Relaxed structures: Cd2HgSeTe2

In Cd2HgSeTe2, one Cd atom in 8 (next to 1 Se and 3 Te) was replaced by Mn, Zn or Ag. All runs used one cell of 24 atoms, in which the atoms and the lattice relaxed.

Cd2HgSeTe2 (P3m1), relaxed in r2SCAN (VASP):
{"group": "P3m1", "cell": {"a": 4.564, "c": 11.104}, "sites": [["Cd", "1b", "1/3", "2/3", 0.3212], ["Cd", "1c", "2/3", "1/3", 0.6663], ["Hg", "1a", 0, 0, 0.0123], ["Se", "1b", "1/3", "2/3", 0.0823], ["Te", "1a", 0, 0, 0.7563], ["Te", "1c", "2/3", "1/3", 0.4116]]}

Cd2HgSeTe2 (P3m1), relaxed in PBEsol (VASP):
{"group": "P3m1", "cell": {"a": 4.515, "c": 11.034}, "sites": [["Cd", "1b", "1/3", "2/3", 0.6791], ["Cd", "1c", "2/3", "1/3", 0.3342], ["Hg", "1a", 0, 0, 0.9875], ["Se", "1b", "1/3", "2/3", 0.9176], ["Te", "1a", 0, 0, 0.2435], ["Te", "1c", "2/3", "1/3", 0.5882]]}

Mn substituting for Cd (next to 1 Se and 3 Te) in Cd2HgSeTe2 (P3m1), 1 in 8, spin-polarized, relaxed in r2SCAN (VASP):
{"group": "P3m1", "cell": {"a": 9.092, "c": 11.083}, "sites": [["Cd", "1c", "2/3", "1/3", 0.6685], ["Cd", "3d", 0.0013, 0.5006, 0.3222], ["Cd", "3d", 0.1659, 0.3317, 0.6637], ["Hg", "1b", "1/3", "2/3", 0.0095], ["Hg", "3d", 0.3328, 0.1664, 0.0146], ["Mn", "1a", 0, 0, 0.3175], ["Se", "1a", 0, 0, 0.0907], ["Se", "3d", 0.001, 0.5005, 0.0829], ["Te", "1b", "1/3", "2/3", 0.7525], ["Te", "1c", "2/3", "1/3", 0.4131], ["Te", "3d", 0.1616, 0.3231, 0.4081], ["Te", "3d", 0.3322, 0.1661, 0.7579]]}

Mn substituting for Cd (next to 1 Se and 3 Te) in Cd2HgSeTe2 (P3m1), 1 in 8, spin-polarized, relaxed in PBEsol (VASP):
{"group": "P3m1", "cell": {"a": 8.994, "c": 10.976}, "sites": [["Cd", "1c", "2/3", "1/3", 0.6693], ["Cd", "3d", 0.0016, 0.5008, 0.3227], ["Cd", "3d", 0.1657, 0.3315, 0.6627], ["Hg", "1b", "1/3", "2/3", 0.009], ["Hg", "3d", 0.3323, 0.1661, 0.0152], ["Mn", "1a", 0, 0, 0.3171], ["Se", "1a", 0, 0, 0.093], ["Se", "3d", 0.0012, 0.5006, 0.0829], ["Te", "1b", "1/3", "2/3", 0.7515], ["Te", "1c", "2/3", "1/3", 0.4139], ["Te", "3d", 0.1598, 0.3196, 0.4071], ["Te", "3d", 0.3317, 0.1659, 0.7582]]}

Zn substituting for Cd (next to 1 Se and 3 Te) in Cd2HgSeTe2 (P3m1), 1 in 8, relaxed in r2SCAN (VASP):
{"group": "P3m1", "cell": {"a": 9.073, "c": 11.031}, "sites": [["Cd", "1c", "2/3", "1/3", 0.6712], ["Cd", "3d", 0.0008, 0.5004, 0.322], ["Cd", "3d", 0.1649, 0.3299, 0.6615], ["Hg", "1b", "1/3", "2/3", 0.0062], ["Hg", "3d", 0.3297, 0.1648, 0.0166], ["Se", "1a", 0, 0, 0.0988], ["Se", "3d", 0.0014, 0.5007, 0.0818], ["Te", "1b", "1/3", "2/3", 0.7485], ["Te", "1c", "2/3", "1/3", 0.4146], ["Te", "3d", 0.1592, 0.3183, 0.4053], ["Te", "3d", 0.3311, 0.1655, 0.7592], ["Zn", "1a", 0, 0, 0.3217]]}

Zn substituting for Cd (next to 1 Se and 3 Te) in Cd2HgSeTe2 (P3m1), 1 in 8, relaxed in PBEsol (VASP):
{"group": "P3m1", "cell": {"a": 8.982, "c": 10.959}, "sites": [["Cd", "1c", "2/3", "1/3", 0.6704], ["Cd", "3d", 0.001, 0.5005, 0.3221], ["Cd", "3d", 0.1651, 0.3302, 0.6611], ["Hg", "1b", "1/3", "2/3", 0.0072], ["Hg", "3d", 0.3301, 0.1651, 0.0168], ["Se", "1a", 0, 0, 0.0976], ["Se", "3d", 0.0013, 0.5007, 0.0821], ["Te", "1b", "1/3", "2/3", 0.7492], ["Te", "1c", "2/3", "1/3", 0.4146], ["Te", "3d", 0.1592, 0.3184, 0.4055], ["Te", "3d", 0.3311, 0.1656, 0.7592], ["Zn", "1a", 0, 0, 0.3207]]}

Ag substituting for Cd (next to 1 Se and 3 Te) in Cd2HgSeTe2 (P3m1), 1 in 8, relaxed in r2SCAN (VASP):
{"group": "P3m1", "cell": {"a": 9.049, "c": 11.164}, "sites": [["Ag", "1a", 0, 0, 0.3242], ["Cd", "1c", "2/3", "1/3", 0.6651], ["Cd", "3d", 0.0027, 0.5013, 0.3202], ["Cd", "3d", 0.1676, 0.3353, 0.663], ["Hg", "1b", "1/3", "2/3", 0.0154], ["Hg", "3d", 0.3256, 0.1628, 0.0111], ["Se", "1a", 0, 0, 0.0895], ["Se", "3d", 0.5008, 0.0016, 0.0829], ["Te", "1b", "1/3", "2/3", 0.7593], ["Te", "1c", "2/3", "1/3", 0.4117], ["Te", "3d", 0.1639, 0.3279, 0.4114], ["Te", "3d", 0.3327, 0.1663, 0.7563]]}

Ag substituting for Cd (next to 1 Se and 3 Te) in Cd2HgSeTe2 (P3m1), 1 in 8, relaxed in PBEsol (VASP):
{"group": "P3m1", "cell": {"a": 8.96, "c": 11.066}, "sites": [["Ag", "1a", 0, 0, 0.3221], ["Cd", "1c", "2/3", "1/3", 0.6646], ["Cd", "3d", 0.0034, 0.5017, 0.3206], ["Cd", "3d", 0.1674, 0.3347, 0.6626], ["Hg", "1b", "1/3", "2/3", 0.015], ["Hg", "3d", 0.327, 0.1635, 0.0123], ["Se", "1a", 0, 0, 0.0895], ["Se", "3d", 0.5007, 0.0013, 0.0829], ["Te", "1b", "1/3", "2/3", 0.7586], ["Te", "1c", "2/3", "1/3", 0.4115], ["Te", "3d", 0.1629, 0.3257, 0.411], ["Te", "3d", 0.3328, 0.1664, 0.7568]]}
